Monoclinic K2Fe4GeO9 from first principles

The starting structure is that of Cs2B4GeO9 (C2), with B replaced by Fe, and Cs replaced by K.

Method
VASP relaxed the atoms and the lattice in PBE+U, with PBE PAW potentials (O, K_sv, Fe_pv, Ge_d), a 520 eV cutoff, Gaussian smearing of 0.05 eV, U = 5.3 eV on Fe d and 4×4×5 k-points along the computed cell's own vectors. r2SCAN was run once at that geometry, with no U, from the same starting spins. The spins are collinear and spin–orbit coupling is left out, so no moment has an orbital part. An atom's moment is the part within a sphere round it, so the atoms' moments needn't add up to the cell's. In a test, such moments on V to Ni lay typically 0.2 to 0.4 μB from measured ordered moments. In a test, a search of spin orders like the one below ended with antiparallel spins for three in four known antiferromagnets, and with parallel ones for seven in eight ferromagnets.

Computing times, on virtual CPUs of a shared Intel Xeon server
Method | k-points | Work | Runs | Total CPU time
PBE+U (VASP) | 4×4×5 | 1 cell of 16 atoms, relaxed | 6 | 3.1 h
r2SCAN (VASP) | 4×4×5 | 1 cell of 16 atoms, fixed geometry | 1 | 68 min
A total includes any relaxation, mostly from another method's geometry, and further runs for band edges, spin states, other properties or references, whose cells and meshes can differ.

A machine-learned potential finds that the relaxed structure, once disturbed, distorts and gains about 25 meV per atom or more. The atoms moved far, or the cell changed much in shape, as it relaxed. So its bonds may not be those of the starting structure. The PBE+U formation energy is against the pure elements, each relaxed by the same method but with no U on Fe. It includes the fitted corrections of Wang et al. (2021) that the Materials Project uses: −0.687 eV for each O and −2.256 eV for each Fe. In a test on known compounds, such values lay typically 0.05 eV per atom from measured enthalpies, and over 0.18 in one case of ten. It doesn't show whether the crystal is stable against other compounds.

Structure
The crystal is monoclinic, C2 (No. 5), with a = 8.617 Å, b = 13.760 Å, c = 6.117 Å, β = 134.0°. These and the sites are of the conventional cell, and the computed one has 16 atoms.

Element | Site | Position | Spin moment in PBE+U (μB) | Spin moment in r2SCAN (μB)
O | 4c | 0.1810, 0.5071, 0.2849 | −0.08 | −0.09
O | 4c | 0.3888, 0.4935, 0.0670 | 0.08 | 0.10
O | 4c | 0.2958, 0.3197, 0.6633 | 0.10 | 0.14
O | 4c | 0.3616, 0.1790, 0.0623 | −0.11 | −0.14
O | 2b | 0, 0.4961, 1/2 | −0.03 | −0.04
K | 2a | 0, 0.3024, 0 | 0.00 | 0.00
K | 2b | 0, 0.1515, 1/2 | 0.00 | 0.00
Fe | 4c | 0.3066, 0.4593, 0.6757 | 4.22 | 4.00
Fe | 4c | 0.3828, 0.0399, 0.0920 | −4.21 | −3.99
Ge | 2a | 0, 0.7514, 0 | 0.00 | 0.00

Results
Net spin moment of the 16-atom cell: PBE+U gives 0.00 μB, r2SCAN gives 0.00 μB
Formation energy: PBE+U gives −1.813 eV/atom
Volume: PBE+U gives 16.31 Å³ per atom

In PBE+U the state given has antiparallel spins that cancel, and a gap at the computed k-points. Its spins started with sizes of 5 μB on Fe. The crystal was first relaxed from a start with parallel spins, and two other patterns of signs were then tried at that geometry. The lower lay 116 meV per atom of Fe below the first state, so it was relaxed in its turn and is the one given. The first had parallel spins, with a net moment of 20.00 μB for this cell. An order that wasn't tried may lie lower. The relaxation kept the symmetry of the atoms and their starting spins. Any distortions of under 0.02 Å were then averaged out.